Relaxed structures from a DFT study of P on N's site in Si3N4 (P63/m); 6h N site

They can include metastable forms, forms that only their symmetry keeps from distorting, and reference structures, such as a clean host or a free molecule. Many lattices were held, and may come from another functional.

A supercell with the defect (47 N, 1 P and 36 Si atoms, charge +1, net moment 1 μB), relaxed in r2SCAN:
84
Lattice="3.8027 -6.5864 5.8111 -7.6053 0 5.8111 -3.8027 -6.5864 -5.8111" pbc="T T T"
N -2.787 -8.762 -2.172
N -6.18 -6.394 -2.175
N -2.43 -4.592 -2.099
N -1.159 -10.92 -0.778
N -8.947 -6.832 -0.77
Si -3.599 -9.291 -0.739
N -5.156 -8.546 -0.717
N -1.472 -6.75 -0.727
Si -6.173 -5.443 -0.725
Si -1.597 -5.023 -0.662
N -4.795 -4.415 -0.71
N -1.374 -1.964 -0.733
Si -0.696 -10.19 0.727
N -2.708 -8.861 0.732
N -7.59 -8.782 0.729
N -0.077 -8.618 0.736
Si -6.005 -8.107 0.727
Si -8.956 -7.736 0.726
Si -1.452 -7.615 0.744
N -6.18 -6.381 0.731
Si -4.003 -3.901 0.737
N -3.797 -2.193 0.712
Si -2.206 -1.517 0.723
N -2.416 -4.577 0.77
Si -2.478 -12.041 2.192
N -3.854 -11.001 2.16
N -1.16 -10.914 2.234
Si -3.605 -9.294 2.194
N -5.167 -8.553 2.177
N -8.955 -6.828 2.223
N -1.481 -6.742 2.209
Si -6.174 -5.444 2.186
Si 1.383 -5.418 2.175
Si -1.591 -5.018 2.212
N -7.547 -4.392 2.227
N -4.801 -4.412 2.18
N 0.008 -4.375 2.187
Si -7.395 -2.668 2.178
Si 0.223 -2.659 2.174
N -1.364 -1.965 2.174
Si -9.074 -5.124 2.399
N -6.257 -11.241 3.536
Si -7.831 -10.502 3.62
Si -0.223 -10.483 3.642
N -2.804 -8.754 3.631
N -0.016 -8.772 3.616
Si -6.009 -8.111 3.635
Si 1.582 -8.113 3.628
Si -1.403 -7.736 3.629
N -6.18 -6.388 3.642
N 1.403 -6.389 3.614
N -2.433 -4.591 3.645
Si -4.012 -3.908 3.632
N -6.593 -2.163 3.624
N -3.783 -2.205 3.61
Si -2.194 -1.53 3.631
Si -5.168 -1.191 3.595
N -7.596 -8.793 3.668
Si -8.985 -7.767 3.67
Si -5.271 -11.721 4.854
N -3.746 -10.981 5.027
Si -3.593 -9.259 5.083
N -5.2 -8.592 5.1
N -1.422 -6.8 5.078
Si 1.322 -5.454 5.064
Si -6.221 -5.418 5.084
Si -1.624 -5.081 5.072
N -7.603 -4.378 5.1
N -4.839 -4.384 5.073
N -0.043 -4.408 5.087
Si -7.389 -2.656 5.085
P -6.409 -11.19 6.531
N -2.788 -8.776 6.534
Si -6.034 -8.08 6.538
Si -1.38 -7.759 6.518
N -6.178 -6.361 6.534
N 1.406 -6.378 6.534
N -2.47 -4.637 6.497
Si -4.031 -3.904 6.525
N -6.577 -2.14 6.534
Si -1.633 -5.1 7.91
N -5.201 -8.585 7.977
N -1.404 -6.814 7.964
N -4.834 -4.39 7.978

A supercell with the defect (119 N, 1 P and 90 Si atoms, charge +1, net moment 1 μB), relaxed in r2SCAN:
210
Lattice="0 -13.1728 0 -11.408 -6.5864 0 0 0 -14.5277" pbc="T T T"
P -10.202 -17.757 -13.8
N -6.595 -15.355 -13.801
N -3.8 -15.355 -13.801
Si -9.838 -14.658 -13.801
Si -5.188 -14.332 -13.801
N -2.399 -12.956 -13.801
N -9.982 -12.939 -13.801
N -6.257 -11.22 -13.8
Si -7.823 -10.494 -13.8
Si -0.697 -10.177 -13.801
N -2.703 -8.857 -13.8
N -7.587 -8.782 -13.801
N -10.379 -8.724 -13.801
N -0.081 -8.602 -13.801
Si -6.001 -8.104 -13.801
Si -8.954 -7.736 -13.801
Si -1.457 -7.597 -13.801
N -6.174 -6.375 -13.801
N -2.406 -4.569 -13.8
Si -3.995 -3.894 -13.801
Si -2.206 -1.51 -13.801
N -9.007 -15.168 -12.359
N -3.847 -10.989 -12.352
N -5.156 -8.544 -12.354
Si -7.396 -15.837 -12.342
N -5.224 -13.387 -12.349
Si -10.024 -11.999 -12.343
Si -2.481 -12.034 -12.329
Si -5.43 -11.67 -12.349
N -11.4 -10.956 -12.347
N -8.627 -10.981 -12.343
N -1.153 -10.915 -12.297
Si -3.597 -9.287 -12.329
Si -11.187 -9.239 -12.346
N -8.948 -6.832 -12.304
N -1.491 -6.735 -12.323
Si -6.167 -5.439 -12.341
Si -1.594 -5.007 -12.332
N -7.546 -4.39 -12.296
N -4.787 -4.41 -12.349
N -1.369 -1.956 -12.347
Si -9.072 -18.304 -12.121
N -3.808 -15.361 -10.896
N -6.601 -15.338 -10.89
Si -9.828 -14.691 -10.892
Si -5.191 -14.327 -10.889
N -10.003 -12.967 -10.902
N -2.398 -12.973 -10.887
N -6.24 -11.223 -10.89
Si -7.813 -10.512 -10.885
Si -0.228 -10.491 -10.876
N -10.385 -8.764 -10.884
N -7.581 -8.802 -10.877
N -2.792 -8.763 -10.891
N -0.014 -8.774 -10.912
Si -5.996 -8.111 -10.889
Si -8.965 -7.783 -10.857
Si -1.402 -7.728 -10.891
N -6.173 -6.387 -10.892
N -2.418 -4.574 -10.876
Si -4.009 -3.9 -10.883
Si -2.212 -1.524 -10.889
N -10.048 -17.81 -10.8
Si -9.201 -18.261 -9.369
Si -7.404 -15.853 -9.437
N -8.99 -15.15 -9.445
N -5.213 -13.383 -9.438
Si -10.029 -12.023 -9.439
Si -2.426 -12.021 -9.433
Si -5.396 -11.662 -9.438
N -8.627 -11.006 -9.439
N -3.806 -10.983 -9.446
N -1.029 -10.997 -9.429
Si -11.201 -9.266 -9.435
Si -3.592 -9.268 -9.434
N -5.173 -8.565 -9.438
N -8.998 -6.809 -9.421
N -1.419 -6.789 -9.44
Si -6.219 -5.437 -9.435
Si -1.592 -5.062 -9.433
N -7.612 -4.403 -9.43
N -4.825 -4.408 -9.441
N 0.001 -4.395 -9.44
N -1.374 -1.97 -9.44
N -10.049 -17.8 -7.958
N -6.593 -15.354 -7.99
Si -9.821 -14.697 -7.988
Si -5.188 -14.335 -7.988
N -10.003 -12.975 -7.99
N -2.397 -12.973 -7.987
N -6.232 -11.213 -7.989
Si -7.815 -10.513 -7.986
Si -0.222 -10.5 -7.979
N -10.39 -8.772 -7.985
N -7.601 -8.798 -7.983
N -2.783 -8.768 -7.987
N -0.004 -8.786 -7.993
Si -6.012 -8.116 -7.986
Si -8.981 -7.764 -7.976
Si -1.385 -7.744 -7.988
N -6.192 -6.39 -7.989
N -2.432 -4.618 -7.985
Si -4.015 -3.914 -7.986
N -3.805 -2.2 -7.99
Si -2.214 -1.524 -7.987
Si -9.195 -18.255 -6.537
Si -7.399 -15.855 -6.537
N -8.984 -15.151 -6.537
N -5.216 -13.386 -6.537
Si -10.031 -12.025 -6.537
Si -2.43 -12.024 -6.537
Si -5.397 -11.663 -6.537
N -8.626 -11.011 -6.537
N -3.808 -10.984 -6.537
N -1.036 -10.995 -6.537
Si -11.203 -9.27 -6.537
Si -3.593 -9.268 -6.537
N -5.175 -8.564 -6.537
N -9.006 -6.805 -6.537
N -1.412 -6.796 -6.537
Si -6.222 -5.44 -6.537
Si -1.595 -5.072 -6.537
N -7.607 -4.402 -6.537
N -4.825 -4.414 -6.537
N -0.004 -4.399 -6.537
N -1.377 -1.975 -6.537
N -10.049 -17.8 -5.116
N -6.593 -15.354 -5.084
Si -9.821 -14.697 -5.086
Si -5.188 -14.335 -5.086
N -10.004 -12.975 -5.083
N -2.397 -12.973 -5.086
N -6.232 -11.213 -5.084
Si -7.815 -10.513 -5.087
Si -0.222 -10.5 -5.094
N -10.39 -8.772 -5.088
N -7.601 -8.798 -5.089
N -2.783 -8.768 -5.086
N -0.004 -8.786 -5.08
Si -6.012 -8.116 -5.087
Si -8.981 -7.764 -5.097
Si -1.385 -7.744 -5.086
N -6.192 -6.39 -5.085
N -2.432 -4.618 -5.088
Si -4.015 -3.914 -5.088
N -3.805 -2.2 -5.084
Si -2.214 -1.524 -5.086
Si -9.201 -18.26 -3.704
N -8.998 -6.809 -3.652
Si -7.404 -15.853 -3.636
N -8.99 -15.15 -3.628
N -5.213 -13.383 -3.635
Si -10.029 -12.023 -3.634
Si -2.426 -12.022 -3.64
Si -5.396 -11.662 -3.635
N -8.627 -11.006 -3.634
N -3.806 -10.983 -3.628
N -1.029 -10.997 -3.644
Si -11.201 -9.266 -3.638
Si -3.592 -9.268 -3.64
N -5.173 -8.565 -3.636
N -1.419 -6.789 -3.634
Si -6.219 -5.437 -3.638
Si -1.592 -5.062 -3.641
N -7.612 -4.403 -3.644
N -4.825 -4.408 -3.632
N 0.001 -4.395 -3.634
N -1.374 -1.97 -3.634
N -10.048 -17.81 -2.274
N -3.808 -15.361 -2.178
N -6.601 -15.338 -2.183
Si -9.828 -14.691 -2.181
Si -5.191 -14.327 -2.184
N -10.003 -12.967 -2.171
N -2.399 -12.973 -2.187
N -6.24 -11.223 -2.183
Si -7.813 -10.512 -2.188
Si -0.228 -10.491 -2.198
N -10.385 -8.764 -2.189
N -7.581 -8.802 -2.196
N -2.792 -8.763 -2.183
N -0.014 -8.774 -2.162
Si -5.996 -8.111 -2.184
Si -8.965 -7.783 -2.217
Si -1.402 -7.728 -2.182
N -6.174 -6.387 -2.182
N -2.418 -4.574 -2.197
Si -4.009 -3.9 -2.19
Si -2.212 -1.524 -2.184
Si -9.073 -18.304 -0.953
N -1.153 -10.915 -0.777
N -8.948 -6.832 -0.77
N -7.546 -4.39 -0.777
Si -7.396 -15.837 -0.732
N -9.007 -15.168 -0.715
N -5.224 -13.387 -0.725
Si -10.024 -11.999 -0.73
Si -2.481 -12.034 -0.745
Si -5.43 -11.67 -0.725
N -11.4 -10.956 -0.726
N -8.627 -10.981 -0.73
N -3.847 -10.989 -0.721
Si -3.597 -9.287 -0.744
Si -11.187 -9.239 -0.728
N -5.156 -8.544 -0.719
N -1.491 -6.735 -0.75
Si -6.167 -5.439 -0.733
Si -1.594 -5.007 -0.741
N -4.787 -4.41 -0.725
N -1.368 -1.956 -0.727

A supercell with the defect (47 N, 1 P and 36 Si atoms, charge +1, net moment 1 μB), relaxed in HSE06:
84
Lattice="3.7991 -6.5802 5.8041 -7.5982 0 5.8041 -3.7991 -6.5802 -5.8041" pbc="T T T"
N -2.783 -8.759 -2.168
N -6.177 -6.396 -2.168
N -2.431 -4.589 -2.095
N -1.164 -10.915 -0.775
N -8.946 -6.826 -0.764
Si -3.591 -9.293 -0.737
N -5.145 -8.543 -0.712
N -1.476 -6.744 -0.725
Si -6.171 -5.444 -0.722
Si -1.599 -5.019 -0.66
N -4.794 -4.416 -0.708
N -1.373 -1.969 -0.729
Si -0.731 -10.169 0.729
N -2.685 -8.876 0.733
N -7.583 -8.777 0.731
N -0.078 -8.611 0.737
Si -5.998 -8.106 0.729
Si -8.949 -7.73 0.727
Si -1.447 -7.605 0.745
N -6.175 -6.382 0.733
Si -4.004 -3.902 0.739
N -3.796 -2.195 0.714
Si -2.205 -1.524 0.726
N -2.417 -4.575 0.771
Si -2.48 -12.039 2.193
N -3.854 -10.998 2.161
N -1.165 -10.91 2.234
Si -3.598 -9.295 2.196
N -5.156 -8.549 2.175
N -8.954 -6.822 2.221
N -1.485 -6.737 2.209
Si -6.172 -5.444 2.186
Si 1.379 -5.419 2.175
Si -1.592 -5.014 2.213
N -7.542 -4.393 2.226
N -4.8 -4.412 2.181
N 0.006 -4.376 2.188
Si -7.387 -2.672 2.179
Si 0.224 -2.662 2.173
N -1.362 -1.97 2.174
Si -9.068 -5.12 2.397
N -6.255 -11.233 3.535
Si -7.829 -10.495 3.62
Si -0.228 -10.477 3.638
N -2.801 -8.751 3.63
N -0.018 -8.768 3.612
Si -6.002 -8.11 3.633
Si 1.579 -8.114 3.626
Si -1.402 -7.731 3.627
N -6.177 -6.388 3.64
N 1.4 -6.391 3.612
N -2.434 -4.589 3.644
Si -4.013 -3.907 3.631
N -6.586 -2.166 3.622
N -3.78 -2.206 3.611
Si -2.191 -1.536 3.63
Si -5.163 -1.192 3.595
N -7.589 -8.788 3.666
Si -8.976 -7.762 3.666
Si -5.27 -11.71 4.852
N -3.744 -10.976 5.024
Si -3.589 -9.256 5.081
N -5.195 -8.589 5.096
N -1.422 -6.797 5.075
Si 1.317 -5.458 5.061
Si -6.219 -5.419 5.08
Si -1.626 -5.08 5.069
N -7.599 -4.379 5.095
N -4.839 -4.384 5.07
N -0.045 -4.412 5.084
Si -7.381 -2.659 5.081
P -6.411 -11.158 6.525
N -2.785 -8.771 6.529
Si -6.028 -8.079 6.532
Si -1.379 -7.754 6.514
N -6.174 -6.36 6.529
N 1.402 -6.38 6.529
N -2.471 -4.636 6.492
Si -4.032 -3.903 6.52
N -6.57 -2.144 6.528
Si -1.636 -5.098 7.903
N -5.196 -8.584 7.97
N -1.404 -6.81 7.958
N -4.833 -4.391 7.972

A supercell with the defect (47 N, 1 P and 36 Si atoms, charge +1, net moment 1 μB), relaxed in PBEsol:
84
Lattice="3.8129 -6.6042 5.8211 -7.6259 0 5.8211 -3.8129 -6.6042 -5.8211" pbc="T T T"
N -2.78 -8.791 -2.175
N -6.199 -6.432 -2.173
N -2.447 -4.593 -2.104
N -1.179 -10.958 -0.779
N -8.975 -6.841 -0.765
Si -3.589 -9.335 -0.743
N -5.15 -8.58 -0.711
N -1.488 -6.756 -0.731
Si -6.201 -5.473 -0.725
Si -1.608 -5.022 -0.666
N -4.821 -4.435 -0.71
N -1.372 -1.988 -0.731
Si -0.782 -10.18 0.731
N -2.659 -8.934 0.736
N -7.61 -8.808 0.734
N -0.081 -8.629 0.739
Si -6.015 -8.145 0.731
Si -8.976 -7.748 0.73
Si -1.445 -7.612 0.747
N -6.203 -6.414 0.735
Si -4.029 -3.916 0.74
N -3.809 -2.205 0.716
Si -2.207 -1.544 0.729
N -2.431 -4.581 0.773
Si -2.495 -12.097 2.2
N -3.867 -11.043 2.165
N -1.182 -10.954 2.243
Si -3.597 -9.339 2.205
N -5.161 -8.585 2.179
N -8.983 -6.836 2.225
N -1.499 -6.749 2.219
Si -6.204 -5.472 2.193
Si 1.381 -5.449 2.181
Si -1.601 -5.017 2.22
N -7.572 -4.41 2.233
N -4.827 -4.431 2.187
N 0.009 -4.394 2.195
Si -7.404 -2.685 2.185
Si 0.239 -2.676 2.178
N -1.359 -1.99 2.182
Si -9.118 -5.124 2.387
N -6.284 -11.267 3.546
Si -7.864 -10.533 3.633
Si -0.238 -10.516 3.646
N -2.8 -8.784 3.641
N -0.019 -8.801 3.62
Si 1.589 -8.156 3.637
Si -6.017 -8.148 3.641
Si -1.401 -7.752 3.638
N 1.402 -6.427 3.621
Si -4.039 -3.919 3.642
N -6.599 -2.173 3.633
N -3.792 -2.214 3.624
Si -2.191 -1.554 3.643
Si -5.175 -1.187 3.608
N -7.614 -8.819 3.678
Si -9 -7.78 3.675
N -6.203 -6.421 3.651
N -2.448 -4.592 3.657
Si -5.305 -11.739 4.882
N -3.759 -11.018 5.037
Si -3.591 -9.295 5.097
N -5.204 -8.625 5.108
N -1.425 -6.814 5.09
Si 1.317 -5.492 5.075
Si -6.247 -5.448 5.095
Si -1.637 -5.09 5.086
N -7.624 -4.395 5.11
N -4.866 -4.401 5.085
N -0.044 -4.432 5.1
Si -7.396 -2.672 5.096
P -6.452 -11.146 6.543
N -2.785 -8.803 6.548
Si -1.377 -7.776 6.533
N -6.196 -6.395 6.548
N 1.405 -6.417 6.548
N -2.487 -4.645 6.512
Si -4.057 -3.915 6.54
N -6.582 -2.152 6.547
Si -6.047 -8.124 6.551
Si -1.646 -5.11 7.929
N -5.206 -8.62 7.994
N -1.404 -6.828 7.981
N -4.859 -4.407 7.997
